Relaxed structures from a DFT study of F on O's site in Ga2O3 (C2/m)

They can include metastable forms and reference structures, such as a clean host or a free molecule. Learned potentials proposed many of the starting structures, and made any amorphous part.

A periodic cell (FGa32O47, charge +1), relaxed in DD-RSH-CAM:
80
Lattice="7.5168 1.5199 -5.6385 -6.1282 7.5993 -0.0024 4.7396 7.5993 5.6432" pbc="T T T"
O 3.437 6.087 -5.267
Ga 5.309 3.049 -4.606
Ga 5.327 6.078 -4.604
O 7.23 3.051 -4.253
O 1.103 7.585 -4.254
Ga 2.022 9.118 -4.182
Ga 8.228 4.563 -3.963
Ga 2.105 6.071 -3.966
O 5.022 1.524 -3.443
O 5.001 4.561 -3.441
O 5.005 7.605 -3.445
F 2.494 9.12 -2.312
O 2.519 3.032 -2.21
O 2.502 6.08 -2.176
O 8.651 7.605 -2.187
O 2.504 12.155 -2.175
Ga 5.438 4.559 -1.664
Ga -0.677 6.078 -1.658
Ga 5.443 7.596 -1.667
Ga -0.689 9.12 -1.665
Ga 5.443 10.641 -1.668
O 0.289 4.55 -1.369
O 6.414 6.078 -1.359
O 0.317 7.608 -1.386
O 6.414 9.118 -1.371
O 0.314 10.634 -1.389
O 6.416 12.156 -1.364
Ga 2.204 1.517 -1.065
Ga 2.197 4.527 -1.039
Ga 8.325 6.104 -1.028
Ga 8.324 9.127 -1.035
Ga 2.16 7.495 -0.926
Ga 2.159 10.743 -0.924
O 4.089 4.554 -0.371
O -2.031 6.082 -0.375
O 4.054 7.617 -0.408
O -2.034 9.115 -0.378
O 10.225 9.12 -0.368
O 4.058 10.62 -0.404
O 4.085 13.674 -0.358
O -4.068 7.598 0.336
O 2.03 9.121 0.299
O 2.049 3.026 0.372
O 2.044 6.05 0.401
O 8.176 7.604 0.374
O 8.173 10.636 0.365
O 2.043 12.181 0.405
Ga -2.173 7.594 1.031
Ga 3.953 9.12 1.016
Ga -2.187 10.628 1.039
Ga 3.922 15.198 1.043
Ga 3.946 6.055 1.052
Ga 3.952 12.175 1.064
O -0.262 7.596 1.348
O -0.27 10.636 1.348
O -0.281 4.55 1.381
O 5.841 6.085 1.368
O 5.848 9.118 1.354
O 5.856 12.16 1.371
Ga 0.682 6.068 1.687
Ga 6.824 7.601 1.657
Ga 0.7 9.119 1.655
Ga 6.824 10.634 1.654
Ga 0.673 12.165 1.681
O 3.632 4.545 2.208
O 3.607 7.602 2.168
O -2.511 9.105 2.191
O 3.624 10.631 2.182
O 3.627 13.686 2.21
O 1.133 9.119 3.431
O 1.124 12.154 3.446
O 1.132 15.194 3.43
Ga 4.033 7.599 3.95
Ga 4.046 10.631 3.974
Ga -2.078 12.157 3.993
O 5.022 9.108 4.275
O -1.108 13.687 4.277
Ga 0.808 10.636 4.603
Ga 0.818 13.672 4.583
O 2.698 10.636 5.267

A periodic cell (FGa32O47, charge -1), relaxed in DD-RSH-CAM:
80
Lattice="7.5168 1.5199 -5.6385 -6.1282 7.5993 -0.0024 4.7396 7.5993 5.6432" pbc="T T T"
O 3.413 6.112 -5.229
Ga 5.281 3.05 -4.59
Ga 5.321 6.071 -4.627
O 7.16 3.106 -4.406
O 1.153 7.706 -4.173
Ga 2.057 6.129 -3.924
Ga 2.133 9.277 -3.78
O 5.217 7.587 -3.505
O 4.998 1.534 -3.418
O 4.977 4.574 -3.438
F 3.211 8.209 -2.293
O 2.49 12.346 -2.266
O 2.487 2.983 -2.206
O 8.586 7.627 -2.165
O 2.437 5.923 -2.139
Ga 5.414 4.572 -1.653
Ga -0.672 6.078 -1.672
Ga 5.328 7.607 -1.674
Ga -0.655 9.128 -1.654
Ga 5.439 10.647 -1.67
Ga 2.265 10.614 -1.529
O 0.245 4.521 -1.373
O 6.35 6.105 -1.352
O 0.339 7.598 -1.386
O 0.288 10.67 -1.368
O 6.353 9.108 -1.349
O 6.401 12.163 -1.343
Ga 2.179 1.484 -1.021
Ga 2.17 4.452 -1.016
Ga 8.261 6.124 -0.98
Ga 8.278 9.127 -1.018
Ga 2.194 7.41 -0.877
O 4.012 10.646 -0.47
O -2.05 6.099 -0.422
O -2.018 9.111 -0.385
O 4.096 13.735 -0.353
O 4.081 4.509 -0.349
O 10.179 9.121 -0.349
O 4.132 7.488 -0.227
O 2.073 8.971 0.339
O 2.053 3.013 0.364
O -4.083 7.632 0.409
O 8.147 7.639 0.4
O 8.136 10.647 0.383
O 2.051 12.297 0.399
O 2.026 6 0.456
Ga -2.174 7.604 1.009
Ga 3.89 9.085 1.037
Ga -2.149 10.635 1.028
Ga 3.888 12.181 0.997
Ga 3.953 6.059 1.117
Ga 3.973 15.234 1.059
O -0.293 4.562 1.287
O -0.258 7.618 1.32
O 5.847 6.075 1.425
O 5.802 9.138 1.365
O -0.231 10.638 1.358
O 5.815 12.19 1.354
Ga 0.66 3.055 1.601
Ga 0.74 9.113 1.633
Ga 0.629 6.073 1.709
Ga 6.789 7.62 1.673
Ga 6.774 10.662 1.668
Ga 0.725 12.17 1.665
O 3.658 4.532 2.222
O -2.457 9.13 2.181
O 3.572 10.637 2.157
O 3.657 13.709 2.199
O 3.598 7.585 2.266
O 1.082 9.117 3.442
O 1.09 12.165 3.462
O 1.079 15.193 3.453
Ga 3.994 10.626 3.947
Ga 4.035 7.603 4.036
Ga -2.087 12.165 4.003
O 5.003 9.132 4.248
O -1.12 13.682 4.325
Ga 0.781 10.647 4.596
Ga 0.787 13.687 4.636
O 2.641 10.659 5.237

A periodic cell (FGa32O47, net moment 1 μB), relaxed in DD-RSH-CAM:
80
Lattice="7.5168 1.5199 -5.6385 -6.1282 7.5993 -0.0024 4.7396 7.5993 5.6432" pbc="T T T"
O 3.436 6.085 -5.278
Ga 5.306 3.046 -4.613
Ga 5.325 6.078 -4.612
O 7.228 3.05 -4.266
O 1.102 7.586 -4.267
Ga 2.029 9.118 -4.189
Ga 8.231 4.562 -3.971
Ga 2.107 6.072 -3.973
O 5.016 1.522 -3.45
O 5.007 7.605 -3.455
O 5 4.559 -3.45
F 2.509 9.118 -2.32
O 2.519 3.029 -2.218
O 2.506 6.078 -2.183
O 8.649 7.605 -2.196
O 2.508 12.154 -2.183
Ga 5.436 4.559 -1.674
Ga -0.68 6.077 -1.667
Ga 5.439 7.596 -1.677
Ga -0.687 9.119 -1.675
Ga 5.44 10.637 -1.677
O 0.29 4.55 -1.375
O 6.416 6.078 -1.366
O 0.321 7.606 -1.391
O 6.416 9.116 -1.375
O 0.317 10.635 -1.395
O 6.415 12.153 -1.369
Ga 2.209 1.515 -1.077
Ga 2.2 4.524 -1.049
Ga 8.328 6.104 -1.04
Ga 8.326 9.127 -1.045
Ga 2.165 7.49 -0.929
Ga 2.163 10.744 -0.928
O 4.09 4.553 -0.375
O -2.031 6.08 -0.383
O 4.059 7.613 -0.408
O -2.032 9.114 -0.387
O 10.223 9.12 -0.375
O 4.061 10.621 -0.405
O 4.084 13.674 -0.364
O -4.067 7.596 0.322
O 2.03 9.119 0.29
O 2.048 3.025 0.36
O 2.045 6.049 0.39
O 8.175 7.602 0.363
O 8.173 10.635 0.357
O 2.043 12.179 0.394
Ga 3.945 6.053 1.048
Ga -2.174 7.593 1.022
Ga 3.95 9.12 1.012
Ga -2.19 10.626 1.031
Ga 3.919 15.199 1.035
Ga 3.951 12.174 1.059
O -0.265 7.593 1.341
O 5.846 9.118 1.346
O -0.274 10.633 1.34
O -0.283 4.549 1.369
O 5.842 6.083 1.359
O 5.854 12.161 1.363
Ga 6.825 7.601 1.647
Ga 0.702 9.116 1.647
Ga 6.826 10.635 1.646
Ga 0.684 6.067 1.677
Ga 0.675 12.161 1.672
O 3.631 4.543 2.201
O 3.609 7.6 2.163
O -2.51 9.103 2.182
O 3.623 10.632 2.178
O 3.623 13.686 2.201
O 1.131 9.119 3.423
O 1.122 12.153 3.437
O 1.132 15.192 3.419
Ga 4.032 7.598 3.944
Ga 4.044 10.63 3.968
Ga -2.08 12.155 3.984
O 5.025 9.107 4.269
O -1.106 13.685 4.271
Ga 0.809 10.635 4.592
Ga 0.82 13.67 4.572
O 2.696 10.636 5.262
